InGaS3 (Cc)

The starting structure is that of Ga2S3 (Cc), with 1/2 of the Ga replaced by In in one ordered arrangement.

How was it computed?
The geometry is from PBEsol (GPAW, 550 eV cutoff) under symmetry constraints. Single-point runs followed with the hybrid HSE06@PBE (GPAW). Values from the machine-learned potential PET-OMAD-S follow a separate relaxation.

Computing times, on virtual CPUs of a shared server
Method | k-points | One run
PBEsol (GPAW) | 5×5×4 | 3.6 min on 2 CPUs
rSCAN (GPAW) | 5×5×4 | 12 min on 8 CPUs
HSE06@PBE (GPAW) | 3×3×2 | 2.1 min on 2 CPUs
PET-OMAD-S | n/a | under 1 s on 1 CPU
One run is the wall time to compute the 10-atom cell from scratch, at fixed geometry with those k-points, plus any analysis of its bands, orbitals and charges, which differs between methods.

The formation energy's elemental references include the S8 molecule.

What does the calculation predict?
Property | PBEsol | HSE06@PBE | PET-OMAD-S
Band gap (eV) | 1.22 | 2.31 | n/a
Formation energy (eV/atom) | −0.613 | n/a | −0.609
Volume per atom (Å³) | 23.78 | n/a | 23.79
Bulk modulus (GPa) | 26 | n/a | 25
Harmonic-mean electron mass (m_e) | 0.207 | n/a | n/a

In PBEsol the gap is direct; the valence edge is mainly S p; the conduction edge is mainly S s and S p.

What has been measured?
A sample of this composition has been made, with a cell that fits P65 (Toksumakov et al., 2022).

What is known of its stability?
At 0 K, PBEsol finds no imaginary vibration at the zone centre.

Where are the atoms?
The crystal is monoclinic (Cc). Its primitive cell in POSCAR format:
InGaS3
1.0
5.769 -3.3332 0.0038
5.769 3.3332 0.0038
-3.7302 0 6.1819
S Ga In
6 2 2
Direct
0.7602 0.5777 0.4961
0.5777 0.7602 0.9961
0.4045 0.2177 0.4706
0.2177 0.4045 0.9706
0.9305 0.0758 0.0385
0.0758 0.9305 0.5385
0.7299 0.8693 0.3756
0.8693 0.7299 0.8756
0.3514 0.561 0.3702
0.561 0.3514 0.8702